Tetragonal YVSe4 from first principles

This crystal was modelled from YVO4 (I41/amd) by replacing O by Se.

VASP relaxed the cell in r2SCAN, with PBE PAW potentials (V_sv, Se, Y_sv), a 520 eV cutoff, Gaussian smearing of 0.02 eV. A copy was also relaxed with PBEsol (Quantum ESPRESSO) and the machine-learned potential PET-OMAD-S.

Computing times, on virtual CPUs of a shared Intel Xeon server
Method | k-points | One run
r2SCAN (VASP) | 5×5×5 | not given
r2SCAN (GPAW) | 5×5×5 | 29 min on 8 CPUs
PBEsol (Quantum ESPRESSO) | 5×5×5 | not given
MS2 (VASP) | 5×5×5 | not given
PET-OMAD-S | n/a | under 1 s on 1 CPU
One run is the wall time to compute the 12-atom cell from scratch, at fixed geometry with those k-points, plus any analysis of its bands, orbitals and charges, which differs between methods.

The crystal is tetragonal (I41/amd). Its primitive cell in POSCAR format:
YVSe4
1.0
-4.692 4.692 3.7874
4.692 -4.692 3.7874
4.692 4.692 -3.7874
Se V Y
8 2 2
Direct
0.0683 0.7585 0.6902
0.5085 0.3183 0.1902
0.1281 0.3183 0.8098
0.0683 0.3781 0.3098
0.6219 0.9317 0.6902
0.6817 0.8719 0.1902
0.6817 0.4915 0.8098
0.2415 0.9317 0.3098
0.5 0.5 0
0.25 0.75 0.5
0 0 0
0.75 0.25 0.5

Y has 8 Se at 2.95 to 3.00 Å; V has 4 Se at 2.25 Å.

At 0 K, PBEsol finds it unstable, with imaginary vibration at the zone centre (down to 34i cm⁻¹).

Band gap (eV): r2SCAN gives 0.52, PBEsol gives 0.22
Formation energy (eV/atom): r2SCAN gives −1.200, PBEsol gives −0.976
Volume per atom (Å³): r2SCAN gives 27.79, PBEsol gives 26.77, PET-OMAD-S gives 26.90
Bulk modulus (GPa): PBEsol gives 51
Harmonic-mean electron mass (m_e): r2SCAN gives 0.566
Harmonic-mean hole mass (m_e): r2SCAN gives 0.91

In r2SCAN the gap is indirect; the valence edge is mainly Se p; the conduction edge is mainly V d.